Relaxed structures: Hf3Zr2C2N3

Biaxial strain was applied to Hf3Zr2C2N3 in the (100) plane. Positive strain is tensile. Indices refer to the conventional cell of the ordered crystal (Cm). The atoms and the rest of the lattice relaxed, so that the only stress is the imposed one.

Hf3Zr2C2N3 (Cm), -3% biaxial strain in the (100) plane, relaxed in PBE (VASP):
{"group": "Cm", "cell": {"a": 10.909, "b": 3.16, "c": 7.751, "beta": 118.71}, "sites": [["C", "2a", 0.0013, 0, 0.5047], ["C", "2a", 0.3999, 0, 0.0977], ["Hf", "2a", 0.0963, 0.5, 0.3984], ["Hf", "2a", 0.201, 0, 0.8006], ["Hf", "2a", 0.4002, 0, 0.5984], ["N", "2a", 0.1003, 0.5, 0.8932], ["N", "2a", 0.2004, 0, 0.307], ["N", "2a", 0.2982, 0.5, 0.6976], ["Zr", "2a", 0.0011, 0, 0.0025], ["Zr", "2a", 0.3014, 0.5, 0.1998]]}

Hf3Zr2C2N3 (Cm), -1.5% biaxial strain in the (100) plane, relaxed in PBE (VASP):
{"group": "Cm", "cell": {"a": 10.846, "b": 3.209, "c": 7.871, "beta": 119.11}, "sites": [["C", "2a", 0.0012, 0, 0.5045], ["C", "2a", 0.4, 0, 0.098], ["Hf", "2a", 0.0965, 0.5, 0.3989], ["Hf", "2a", 0.2009, 0, 0.8007], ["Hf", "2a", 0.4003, 0, 0.5978], ["N", "2a", 0.0996, 0.5, 0.8919], ["N", "2a", 0.2005, 0, 0.3075], ["N", "2a", 0.2986, 0.5, 0.6982], ["Zr", "2a", 0.0011, 0, 0.0031], ["Zr", "2a", 0.3012, 0.5, 0.1993]]}

Hf3Zr2C2N3 (Cm), +1.5% biaxial strain in the (100) plane, relaxed in PBE (VASP):
{"group": "Cm", "cell": {"a": 10.763, "b": 3.307, "c": 8.11, "beta": 120.02}, "sites": [["C", "2a", 0.0011, 0, 0.5041], ["C", "2a", 0.4002, 0, 0.0987], ["Hf", "2a", 0.097, 0.5, 0.3998], ["Hf", "2a", 0.2007, 0, 0.8009], ["Hf", "2a", 0.4004, 0, 0.5967], ["N", "2a", 0.0989, 0.5, 0.8896], ["N", "2a", 0.2006, 0, 0.3087], ["N", "2a", 0.2993, 0.5, 0.699], ["Zr", "2a", 0.001, 0, 0.0043], ["Zr", "2a", 0.3009, 0.5, 0.1981]]}

Hf3Zr2C2N3 (Cm), +3% biaxial strain in the (100) plane, relaxed in PBE (VASP):
{"group": "Cm", "cell": {"a": 10.735, "b": 3.355, "c": 8.23, "beta": 120.53}, "sites": [["C", "2a", 0.001, 0, 0.5039], ["C", "2a", 0.4003, 0, 0.099], ["Hf", "2a", 0.0973, 0.5, 0.4005], ["Hf", "2a", 0.2006, 0, 0.801], ["Hf", "2a", 0.4004, 0, 0.5962], ["N", "2a", 0.0987, 0.5, 0.8884], ["N", "2a", 0.2005, 0, 0.3093], ["N", "2a", 0.2996, 0.5, 0.6994], ["Zr", "2a", 0.0008, 0, 0.0049], ["Zr", "2a", 0.3007, 0.5, 0.1974]]}

Hf3Zr2C2N3 (Cm), +3% biaxial strain in the (100) plane, other dimensions held, relaxed in PBE (VASP):
{"group": "Cm", "cell": {"a": 10.88, "b": 3.355, "c": 8.23, "beta": 120.29}, "sites": [["C", "2a", 0.0011, 0, 0.5042], ["C", "2a", 0.4003, 0, 0.0988], ["Hf", "2a", 0.0969, 0.5, 0.4003], ["Hf", "2a", 0.2005, 0, 0.801], ["Hf", "2a", 0.4006, 0, 0.596], ["N", "2a", 0.0989, 0.5, 0.8886], ["N", "2a", 0.2006, 0, 0.3094], ["N", "2a", 0.2993, 0.5, 0.6991], ["Zr", "2a", 0.0005, 0, 0.005], ["Zr", "2a", 0.3013, 0.5, 0.1976]]}
